Crystal record: CoZnVGe2 (Pmma)

The starting structure is that of CuCo2Ge2 (Pmma), with the Co on one of its sites replaced by V, and Cu replaced by Zn.

VASP relaxed the atoms and the lattice in PBE, with PBE PAW potentials (V_pv, Co, Zn, Ge_d), a 520 eV cutoff, Gaussian smearing of 0.1 eV and 5×7×4 k-points along the computed cell's own vectors. The spins are collinear and spin–orbit coupling is left out, so no moment has an orbital part. An atom's moment is the part within a sphere round it, so the atoms' moments needn't add up to the cell's. In a test, a search of spin orders like the one below ended with antiparallel spins for three in four known antiferromagnets, and with parallel ones for seven in eight ferromagnets.

Computing times, on virtual CPUs of a shared Intel Xeon server
Method | k-points | Work | Runs | Total CPU time
PBE (VASP) | 5×7×4 | 1 cell of 10 atoms, relaxed | 7 | 7.7 h
A total includes any relaxation, mostly from another method's geometry, and further runs for band edges, spin states, other properties or references, whose cells and meshes can differ.

The PBE formation energy is against the pure elements, each relaxed by the same method, and has no fitted corrections. In a test on known compounds, such values lay typically 0.05 eV per atom from measured enthalpies, and over 0.18 in one case of ten. It doesn't show whether the crystal is stable against other compounds.

The crystal is orthorhombic, Pmma (No. 51), with a = 5.249 Å, b = 3.946 Å, c = 7.034 Å. These and the sites are of the conventional cell, and the computed one has 10 atoms.

Element | Site | Position | Spin moment in PBE (μB)
V | 2d | 0, 1/2, 1/2 | 0.00
Co | 2f | 3/4, 1/2, 0.1440 | 0.00
Zn | 2a | 0, 0, 0 | 0.00
Ge | 2e | 1/4, 0, 0.6396 | 0.00
Ge | 2f | 1/4, 1/2, 0.1961 | 0.00

Net spin moment of the 10-atom cell: PBE gives 0.00 μB
Formation energy: PBE gives −0.101 eV/atom
Volume: PBE gives 14.57 Å³ per atom

In PBE the state given has no atom with a moment of 0.1 μB or more, and no gap or one of under 0.1 eV. Its spins started with sizes of 2.5 μB on V and 2.5 μB on Co. The crystal was first relaxed from a start with parallel spins, and two other patterns of signs were then tried at that geometry. The first state is the one given. The nearest other had antiparallel spins that cancel, and lay within 1 meV per atom of Co or V of it, above or below. So small a difference leaves the true order open. The relaxation kept the symmetry of the atoms and their starting spins. Any distortions of under 0.02 Å were then averaged out.